Ti2Pt2NiCuAl2 (P-4m2)

The starting structure is a calculated one from the Open Quantum Materials Database.

We optimised the atoms and lattice with plane-wave r2SCAN in our DFT code, keeping the symmetry. For comparison we relaxed it with the hybrid HSE06 (our DFT code), the machine-learned potential SevenNet-l3i5 and LAK (VASP).

Computing times, on virtual CPUs of a shared AMD EPYC server
Method | k-points | One run
r2SCAN (our DFT code) | 9×9×6 | 73 s on 1 CPU
MS-PBEl (VASP) | 9×9×6 | not given
LAK (VASP) | 9×9×6 | not given
HSE06 (our DFT code) | 7×7×5 | 79 s on 4 CPUs
SevenNet-l3i5 | n/a | under 1 s on 1 CPU
One run is the wall time to compute the 8-atom cell from scratch, at fixed geometry with those k-points, plus any analysis of its bands, orbitals and charges, which differs between methods.

The properties listed below are for a state with no moment on Ni. HSE06 tends to make a metal's bands too wide and its moments too large, so a GGA is often nearer to measurement. The density of states is a broadened average over interpolated bands, and can be 20% or more from the value at the Fermi level itself.

The crystal is tetragonal (P-4m2). Its primitive cell in extended XYZ format, in Å:
8
Lattice="4.3042 0 0 0 4.3042 0 0 0 6.0886" pbc="T T T"
Al 0 2.152 4.571
Al 2.152 0 1.517
Ti 0 2.152 1.491
Ti 2.152 0 4.598
Ni 0 0 0
Cu 2.152 2.152 3.044
Pt 2.152 2.152 0
Pt 0 0 3.044

At 0 K, PBEsol in our DFT code finds an imaginary vibration in a supercell of 144 atoms, which may only come from too few k-points.

Property | Method and value
Formation energy (eV/atom) | r2SCAN gives −0.805, HSE06 gives −0.863, SevenNet-l3i5 gives −0.766
Volume per atom (Å³) | r2SCAN gives 14.10, HSE06 gives 14.07, SevenNet-l3i5 gives 14.41, LAK gives 14.47
Density of states at E_F (states/eV per atom) | r2SCAN gives 0.60, HSE06 gives 0.39, LAK gives 0.57

It has no band gap in r2SCAN, and the states at the Fermi level are mainly Ti d and Ni d. It has none in HSE06 either.